Relaxed structures: Ba4Zr3TiO12

In Ba4Zr3TiO12, every Ti atom was replaced by Sn or Hf. Each began in the structure of Ba4Zr3TiO12, and the atoms and the lattice relaxed within its symmetry.

Ba4Zr3TiO12 (P4/mmm), unstable to distortion according to a learned potential, relaxed in r2SCAN:
{"group": "P4/mmm", "cell": {"a": 4.165, "c": 16.566}, "sites": [["Ba", "2g", 0, 0, 0.1169], ["Ba", "2g", 0, 0, 0.3722], ["O", "2e", 0, 0.5, 0.5], ["O", "2f", 0, 0.5, 0], ["O", "2h", 0.5, 0.5, 0.1164], ["O", "2h", 0.5, 0.5, 0.3724], ["O", "4i", 0, 0.5, 0.2456], ["Ti", "1c", 0.5, 0.5, 0], ["Zr", "1d", 0.5, 0.5, 0.5], ["Zr", "2h", 0.5, 0.5, 0.2454]]}

Ba4Zr3TiO12 (P4/mmm), unstable to distortion according to a learned potential, relaxed in PBEsol:
{"group": "P4/mmm", "cell": {"a": 4.141, "c": 16.469}, "sites": [["Ba", "2g", 0, 0, 0.1169], ["Ba", "2g", 0, 0, 0.3723], ["O", "2e", 0, 0.5, 0.5], ["O", "2f", 0, 0.5, 0], ["O", "2h", 0.5, 0.5, 0.1166], ["O", "2h", 0.5, 0.5, 0.3724], ["O", "4i", 0, 0.5, 0.2456], ["Ti", "1c", 0.5, 0.5, 0], ["Zr", "1d", 0.5, 0.5, 0.5], ["Zr", "2h", 0.5, 0.5, 0.2454]]}

Ba4Zr3HfO12 (P4/mmm), relaxed in r2SCAN:
{"group": "P4/mmm", "cell": {"a": 4.198, "c": 16.794}, "sites": [["Ba", "2g", 0, 0, 0.1243], ["Ba", "2g", 0, 0, 0.3747], ["Hf", "1c", 0.5, 0.5, 0], ["O", "2e", 0, 0.5, 0.5], ["O", "2f", 0, 0.5, 0], ["O", "2h", 0.5, 0.5, 0.124], ["O", "2h", 0.5, 0.5, 0.3747], ["O", "4i", 0, 0.5, 0.2495], ["Zr", "1d", 0.5, 0.5, 0.5], ["Zr", "2h", 0.5, 0.5, 0.2494]]}

Ba4Zr3HfO12 (P4/mmm), relaxed in PBEsol:
{"group": "P4/mmm", "cell": {"a": 4.175, "c": 16.7}, "sites": [["Ba", "2g", 0, 0, 0.1245], ["Ba", "2g", 0, 0, 0.3748], ["Hf", "1c", 0.5, 0.5, 0], ["O", "2e", 0, 0.5, 0.5], ["O", "2f", 0, 0.5, 0], ["O", "2h", 0.5, 0.5, 0.1242], ["O", "2h", 0.5, 0.5, 0.3747], ["O", "4i", 0, 0.5, 0.2496], ["Zr", "1d", 0.5, 0.5, 0.5], ["Zr", "2h", 0.5, 0.5, 0.2495]]}
